Relaxed structures: SrCaO2

In SrCaO2, every O atom was replaced by S or Te. Each began in the structure of SrCaO2, and the atoms and the lattice relaxed within its symmetry.

SrCaO2 (R-3m), relaxed in LDA (ABINIT):
{"group": "R-3m", "cell": {"a": 3.45, "c": 16.961}, "sites": [["Ca", "3b", 0, 0, 0.5], ["O", "6c", 0, 0, 0.245], ["Sr", "3a", 0, 0, 0]]}

SrCaS2 (R-3m), relaxed in LDA (ABINIT):
{"group": "R-3m", "cell": {"a": 4.053, "c": 19.875}, "sites": [["Ca", "3b", 0, 0, 0.5], ["S", "6c", 0, 0, 0.2453], ["Sr", "3a", 0, 0, 0]]}
